Relaxed structures: PtCl2Br2

In PtCl2Br2, one Br atom in 14 was replaced by S or Te. All runs used one cell of 35 atoms, in which the atoms and the lattice relaxed.

PtCl2Br2 (P-1), relaxed in rVV10:
{"group": "P-1", "cell": {"a": 3.776, "b": 5.633, "c": 5.817, "alpha": 93.08, "beta": 90.03, "gamma": 90.02}, "sites": [["Br", "2i", 0.5, 0.2147, 0.8028], ["Cl", "2i", 0.0004, 0.2976, 0.3033], ["Pt", "1a", 0, 0, 0]]}

S substituting for Br in PtCl2Br2 (P-1), 1 in 14, spin-polarized, relaxed in rVV10:
35
Lattice="-6.0047 3.761 5.7277 -0.3716 -7.5171 5.7895 5.2579 7.5187 5.8564" pbc="T T T"
Cl -1.9 0.038 3.998
Br 0.955 -1.848 4.66
S 0.803 1.881 4.728
Pt -0.382 -7.5 5.797
Pt -0.356 -3.729 5.786
Pt -0.31 0.086 5.756
Pt -0.313 3.674 5.751
Br -1.658 -5.61 6.917
Br -1.623 -1.862 6.921
Br -1.657 1.882 6.935
Br -1.63 5.623 6.909
Br 3.969 5.65 7.007
Cl -4.453 0.003 7.499
Cl -4.459 3.797 7.518
Cl 1.179 -3.768 7.585
Cl 1.225 0.034 7.559
Cl 1.219 3.723 7.559
Cl 1.196 7.504 7.573
Cl -2.274 -3.793 9.784
Cl -2.283 -0.025 9.789
Cl -2.348 3.776 9.818
Cl -2.362 7.491 9.839
Cl 3.312 0.007 9.877
Cl 3.343 3.805 9.862
Br -5.1 -1.87 10.37
Br 0.581 -1.908 10.442
Br 0.506 9.399 10.449
Br 0.536 1.887 10.451
Br 0.508 5.636 10.455
Pt -0.725 -0.028 11.571
Pt -0.776 3.75 11.59
Pt -0.777 7.517 11.593
Br -2.037 1.846 12.71
Br -2.076 5.634 12.714
Cl 0.782 3.75 13.369

S substituting for Br in PtCl2Br2 (P-1), 1 in 14, spin-polarized, relaxed in HSE06+D3(BJ) (doubtful):
35
Lattice="-6.1064 3.645 5.6646 -0.4155 -7.2897 5.6894 5.2717 7.2881 5.712" pbc="T T T"
Cl -1.948 0.051 3.964
Br 0.83 -1.788 4.57
S 0.692 1.824 4.675
Pt -0.406 -3.621 5.672
Pt -0.389 0.065 5.672
Pt -0.391 3.581 5.67
Br -1.651 -5.445 6.773
Br -1.633 -1.821 6.794
Br -1.653 1.825 6.831
Br -1.625 5.466 6.807
Br 4.054 5.475 6.842
Cl 1.122 -3.65 7.404
Cl -4.531 0.011 7.359
Cl 1.17 0.037 7.38
Cl 1.176 3.602 7.371
Cl -4.57 3.683 7.38
Cl 1.164 7.268 7.378
Cl -2.376 -3.691 9.663
Cl -2.387 -0.023 9.671
Cl 3.292 -0.007 9.689
Cl -2.433 3.659 9.708
Cl 3.315 3.679 9.67
Cl -2.443 7.259 9.721
Br 0.402 -1.856 10.243
Br -5.296 -1.819 10.219
Br 0.382 1.822 10.243
Br 0.371 5.461 10.257
Br 0.367 9.107 10.252
Pt -0.817 -0.025 11.366
Pt 4.85 0.01 11.396
Pt -0.841 3.633 11.386
Pt -0.844 7.286 11.389
Br -2.042 1.794 12.502
Br -2.041 5.458 12.531
Cl 0.734 3.625 13.075

Te substituting for Br in PtCl2Br2 (P-1), 1 in 14, spin-polarized, relaxed in rVV10:
35
Lattice="-6.0344 3.7997 5.74 -0.3801 -7.5944 5.7948 5.2795 7.6006 5.8612" pbc="T T T"
Pt -0.014 0.003 0.031
Cl -1.908 -0.004 4.003
Te 1.054 1.899 4.463
Br 0.89 -1.96 4.672
Pt -0.308 -0.005 5.745
Pt -0.303 3.8 5.748
Pt -0.41 -3.806 5.829
Br -1.53 1.898 6.876
Br -1.688 -5.706 6.951
Br -1.711 -1.966 6.966
Br 3.98 5.704 7.013
Br -1.674 5.783 6.967
Cl -4.479 -0.008 7.508
Cl 1.253 0 7.525
Cl 1.258 3.816 7.526
Cl 1.13 -3.774 7.633
Cl -4.478 3.776 7.551
Cl 1.17 7.611 7.594
Cl -2.297 -3.822 9.816
Cl -2.318 0.013 9.809
Cl -2.346 3.799 9.808
Cl 3.337 0.023 9.907
Cl 3.331 3.794 9.901
Cl -2.367 7.632 9.856
Br -5.13 -1.906 10.441
Br 0.516 -1.839 10.453
Br 0.518 1.929 10.479
Br 0.492 5.701 10.481
Br 0.505 9.501 10.491
Pt -0.767 0.019 11.601
Pt -0.796 3.804 11.61
Pt -0.783 7.603 11.621
Br -2.072 1.901 12.722
Br -2.084 5.704 12.733
Cl 0.735 3.783 13.4

Te substituting for Br in PtCl2Br2 (P-1), 1 in 14, spin-polarized, relaxed in HSE06+D3(BJ) (doubtful):
35
Lattice="-6.093 3.6838 5.6737 -0.411 -7.3672 5.7022 5.2642 7.3641 5.7265" pbc="T T T"
Pt -0.009 -0.007 0.033
Cl -1.91 -0.008 3.952
Te 0.96 1.841 4.424
Br 0.824 -1.911 4.619
Pt -0.429 -3.707 5.734
Pt -0.355 -0.02 5.659
Pt -0.36 3.7 5.652
Br -1.532 1.841 6.744
Br -1.662 -5.547 6.828
Br -1.687 -1.924 6.842
Br -1.671 5.619 6.84
Br 4.032 5.519 6.869
Cl 1.208 3.696 7.349
Cl -4.53 -0.005 7.368
Cl 1.204 0.016 7.363
Cl -4.554 3.667 7.431
Cl 1.119 7.387 7.41
Cl 1.086 -3.686 7.487
Cl -2.348 -3.717 9.672
Cl -2.391 0.011 9.679
Cl 3.308 -0.003 9.745
Cl -2.438 3.701 9.703
Cl 3.315 3.662 9.73
Cl -2.451 7.381 9.749
Br -5.267 -1.868 10.305
Br 0.386 -1.779 10.274
Br 0.366 1.877 10.272
Br 0.358 5.526 10.292
Br 0.375 9.198 10.31
Pt -0.845 0.023 11.397
Pt -0.866 3.689 11.41
Pt -0.851 7.364 11.425
Br -2.085 1.848 12.508
Br -2.057 5.528 12.551
Cl 0.68 3.66 13.112
